Computed properties of MnAgBr2 (R3m)

The starting structure is that of AgSe (F-43m), with half of the Ag replaced by Mn and Se replaced by Br in one ordered arrangement.

We optimised the atoms and lattice with plane-wave PBEsol in GPAW, keeping the symmetry.

Computing times, on virtual CPUs of a shared server
Method | k-points | One run
PBEsol (GPAW) | 13×13×13 | 15 min on 8 CPUs
One run is the wall time to compute the 4-atom cell from scratch, at fixed geometry with those k-points, plus any analysis of its bands, orbitals and charges, which differs between methods.

A machine-learned potential finds that this structure, once disturbed, distorts and gains at least 205 meV per atom. The density of states is a broadened average over interpolated bands, and can be 20% or more from the value at the Fermi level itself. PBEsol often misses the gap of magnetic compounds like this one. The formation energy's elemental references include the Br2 molecule and antiferromagnetic fcc Mn. The Fermi velocity is from interpolated bands, which at times puts it 10 to 20% too low. Bulk MnAgBr2 was computed with parallel spins. At its relaxed geometry under PBEsol, one antiparallel start ends about 85 meV per magnetic atom higher, and no other order was tried.

data_MnAgBr2
_symmetry_space_group_name_H-M 'R3m'
_symmetry_Int_Tables_number 160
_cell_length_a 3.688
_cell_length_b 3.688
_cell_length_c 24.904
_cell_angle_alpha 90
_cell_angle_beta 90
_cell_angle_gamma 120
loop_
_atom_site_label
_atom_site_fract_x
_atom_site_fract_y
_atom_site_fract_z
Mn1 0 0 0.9886
Br1 0 0 0.8917
Br2 0 0 0.3819
Ag1 0 0 0.4878

Formation energy (eV/atom): PBEsol gives −0.074
Spin moment per atom (μB): PBEsol gives 1.05
Volume per atom (Å³): PBEsol gives 24.44
Density of states at E_F (states/eV per atom): PBEsol gives 0.49
Mean Fermi velocity (10⁵ m/s): PBEsol gives 1.6

It has no band gap in PBEsol, and the states at the Fermi level are mainly Mn d. Local-orbital PBE in the program SIESTA disagrees on the formation energy, giving −0.278 eV/atom. The machine-learned potential SevenNet-l3i5 has no result, as it relaxes the crystal to another structure.